Magnetic moments of Gd5Zn2Sn (I4/mcm)

The starting structure is that of La5Zn2Sn (I4/mcm), with La replaced by Gd.

Method
VASP relaxed the atoms and the lattice in PBE+U, with PBE PAW potentials (Zn, Sn_d, Gd), a 520 eV cutoff, Gaussian smearing of 0.1 eV, U = 6 eV on Gd f and 5×5×5 k-points along the computed cell's own vectors. The spins are collinear and spin–orbit coupling is left out, so no moment has an orbital part. An atom's moment is the part within a sphere round it, so the atoms' moments needn't add up to the cell's. In a test, a search of spin orders like the one below ended with antiparallel spins for three in four known antiferromagnets, and with parallel ones for seven in eight ferromagnets.

Computing times, on virtual CPUs of a shared server
Method | k-points | Work | Runs | Total CPU time
PBE+U (VASP) | 5×5×5 | 1 cell of 16 atoms, relaxed | 9 | 76 h
A total includes any relaxation, mostly from another method's geometry, and further runs for band edges, spin states, other properties or references, whose cells and meshes can differ.

The PBE+U formation energy is against the pure elements, each relaxed by the same method, and has no fitted corrections. In a test on known compounds, such values lay typically 0.05 eV per atom from measured enthalpies, and over 0.18 in one case of ten. It doesn't show whether the crystal is stable against other compounds.

Structure
The crystal is tetragonal, I4/mcm (No. 140), with a = 8.234 Å, c = 12.972 Å. These and the sites are of the conventional cell, and the computed one has 16 atoms.

Element | Site | Position | Spin moment in PBE+U (μB)
Zn | 8h | 0.3632, 0.1368, 0 | 0.03
Sn | 4a | 0, 0, 1/4 | −0.06
Gd | 16l | 0.1574, 0.3426, 0.1451 | 7.06
Gd | 4c | 0, 0, 0 | 7.08

Results
Property | Method and value
Net spin moment of the 16-atom cell | PBE+U gives 77.02 μB
Formation energy | PBE+U gives −0.365 eV/atom
Volume | PBE+U gives 27.48 Å³ per atom

In PBE+U the state given has parallel spins, and no gap or one of under 0.1 eV. Its spins started with sizes of 7 μB on Gd. The crystal was first relaxed from a start with parallel spins, and two other patterns of signs were then tried at that geometry. The first state is the one given. The nearest other had antiparallel spins that don't cancel, with a net moment of 61.48 μB for this cell, and lay 6 meV per atom of Gd above it. So small a difference leaves the true order open. The relaxation kept the symmetry of the atoms and their starting spins. Any distortions of under 0.02 Å were then averaged out.